Relaxed structures: TaPt2Se3Te3

In TaPt2Se3Te3, every Ta atom was replaced by Ti or Mo. Each began in the structure of TaPt2Se3Te3, and the atoms and the lattice relaxed within its symmetry.

TaPt2Se3Te3 (P3m1), unstable to distortion according to a learned potential, relaxed in r2SCAN+rVV10 (VASP):
{"group": "P3m1", "cell": {"a": 3.797, "c": 17.662}, "sites": [["Pt", "1a", 0, 0, 0.0205], ["Pt", "1a", 0, 0, 0.3052], ["Se", "1b", "1/3", "2/3", 0.0944], ["Se", "1b", "1/3", "2/3", 0.7635], ["Se", "1c", "2/3", "1/3", 0.2313], ["Ta", "1a", 0, 0, 0.68], ["Te", "1b", "1/3", "2/3", 0.3879], ["Te", "1c", "2/3", "1/3", 0.5792], ["Te", "1c", "2/3", "1/3", 0.938]]}

TiPt2Se3Te3 (P3m1), relaxed in rev-vdW-DF2 (VASP):
{"group": "P3m1", "cell": {"a": 3.851, "c": 16.59}, "sites": [["Pt", "1a", 0, 0, 0.0172], ["Pt", "1a", 0, 0, 0.3126], ["Se", "1b", "1/3", "2/3", 0.0953], ["Se", "1b", "1/3", "2/3", 0.7598], ["Se", "1c", "2/3", "1/3", 0.2341], ["Te", "1b", "1/3", "2/3", 0.3992], ["Te", "1c", "2/3", "1/3", 0.5736], ["Te", "1c", "2/3", "1/3", 0.9302], ["Ti", "1a", 0, 0, 0.6779]]}

MoPt2Se3Te3 (P3m1), unstable to distortion according to a learned potential, relaxed in rev-vdW-DF2 (VASP):
{"group": "P3m1", "cell": {"a": 3.807, "c": 16.685}, "sites": [["Mo", "1a", 0, 0, 0.6797], ["Pt", "1a", 0, 0, 0.015], ["Pt", "1a", 0, 0, 0.3118], ["Se", "1b", "1/3", "2/3", 0.094], ["Se", "1b", "1/3", "2/3", 0.7639], ["Se", "1c", "2/3", "1/3", 0.2325], ["Te", "1b", "1/3", "2/3", 0.4], ["Te", "1c", "2/3", "1/3", 0.5766], ["Te", "1c", "2/3", "1/3", 0.9266]]}
